Computed properties of Cu3In2Ge (Amm2)

This crystal was modelled from Cu3In2Sn (Amm2; itself made from In by substitution) by replacing Sn by Bi, then replacing Bi by Ge.

The geometry is from r2SCAN (VASP, 500 eV cutoff) under symmetry constraints. Values from PBEsol (GPAW) and the machine-learned potential PET-OMAD-S follow a separate relaxation.

Computing times, on virtual CPUs of a shared Intel Xeon server
Method | k-points | One run
r2SCAN (VASP) | 9×10×10 | not given
r2SCAN (GPAW) | 9×10×10 | 4.7 min on 8 CPUs
PBEsol (GPAW) | 9×10×10 | 2.7 min on 4 CPUs
PET-OMAD-S | n/a | under 1 s on 1 CPU
One run is the wall time to compute the 6-atom cell from scratch, at fixed geometry with those k-points, plus any analysis of its bands, orbitals and charges, which differs between methods.

A machine-learned potential finds that this structure, once disturbed, distorts and gains at least 86 meV per atom. The density of states is a broadened average over interpolated bands, and can be 20% or more from the value at the Fermi level itself.

data_Cu3In2Ge
_symmetry_space_group_name_H-M 'Amm2'
_symmetry_Int_Tables_number 38
_cell_length_a 4.167
_cell_length_b 4.156
_cell_length_c 11.493
_cell_angle_alpha 90
_cell_angle_beta 90
_cell_angle_gamma 90
loop_
_atom_site_label
_atom_site_fract_x
_atom_site_fract_y
_atom_site_fract_z
Cu1 0 0 0.012
Cu2 0.5 0 0.5169
Cu3 0.5 0 0.1486
In1 0.5 0 0.8497
In2 0 0 0.3369
Ge1 0 0 0.636

Property | Method and value
Formation energy (eV/atom) | r2SCAN gives 0.192, PBEsol gives 0.142, PET-OMAD-S gives 0.141
Volume per atom (Å³) | r2SCAN gives 16.58, PBEsol gives 16.21, PET-OMAD-S gives 16.27
Density of states at E_F (states/eV per atom) | r2SCAN gives 0.34, PBEsol gives 0.35

It has no band gap in r2SCAN.

At 0 K, PET-OMAD-S finds it unstable, with imaginary vibration at the zone centre (down to 50i cm⁻¹). In r2SCAN it is unstable against its elements.